Relaxed structures: ZnSe

In ZnSe, every Zn atom was replaced by Mg or Hg. Each began in the structure of ZnSe, and the atoms and the lattice relaxed within its symmetry.

HgSe (P63mc), relaxed in r2SCAN+D3(BJ) (GPAW):
{"group": "P6_3mc", "cell": {"a": 4.357, "c": 7.131}, "sites": [["Hg", "2b", "1/3", "2/3", 0.9999], ["Se", "2b", "1/3", "2/3", 0.3751]]}
